Relaxed structures: InN

In InN, every N atom was replaced by C or P. Each began in the structure of InN, and the atoms and the lattice relaxed within its symmetry.

InC (P63mc), relaxed in r2SCAN (VASP):
{"group": "P6_3mc", "cell": {"a": 3.581, "c": 6.097}, "sites": [["C", "2b", "1/3", "2/3", 0.627], ["In", "2b", "1/3", "2/3", 0.988]]}

InC (P63mc), relaxed in PBEsol (VASP):
{"group": "P6_3mc", "cell": {"a": 3.557, "c": 6.065}, "sites": [["C", "2b", "1/3", "2/3", 0.6272], ["In", "2b", "1/3", "2/3", 0.9878]]}

InC (P63mc), relaxed in LAK (VASP):
{"group": "P6_3mc", "cell": {"a": 3.652, "c": 6.13}, "sites": [["C", "2b", "1/3", "2/3", 0.625], ["In", "2b", "1/3", "2/3", 0.99]]}

InC (P63mc), relaxed in LDA (SIESTA):
{"group": "P6_3mc", "cell": {"a": 3.526, "c": 6.069}, "sites": [["C", "2b", "1/3", "2/3", 0.6284], ["In", "2b", "1/3", "2/3", 0.9866]]}

InP (P63mc), relaxed in LAK (VASP):
{"group": "P6_3mc", "cell": {"a": 4.218, "c": 6.933}, "sites": [["In", "2b", "1/3", "2/3", 0.9947], ["P", "2b", "1/3", "2/3", 0.6203]]}

InC (P63mc), held on the lattice of InN, relaxed in r2SCAN (VASP):
{"group": "P6_3mc", "cell": {"a": 3.551, "c": 5.728}, "sites": [["C", "2b", "1/3", "2/3", 0.6193], ["In", "2b", "1/3", "2/3", 0.9957]]}

InC (P63mc), held on the lattice of InN, relaxed in PBEsol (VASP):
{"group": "P6_3mc", "cell": {"a": 3.539, "c": 5.716}, "sites": [["C", "2b", "1/3", "2/3", 0.6195], ["In", "2b", "1/3", "2/3", 0.9955]]}

InC (P63mc), held on the lattice of InN, relaxed in LAK (VASP):
{"group": "P6_3mc", "cell": {"a": 3.592, "c": 5.8}, "sites": [["C", "2b", "1/3", "2/3", 0.6195], ["In", "2b", "1/3", "2/3", 0.9955]]}

InC (P63mc), held on the lattice of InN, relaxed in LDA (SIESTA):
{"group": "P6_3mc", "cell": {"a": 3.525, "c": 5.697}, "sites": [["C", "2b", "1/3", "2/3", 0.6198], ["In", "2b", "1/3", "2/3", 0.9952]]}
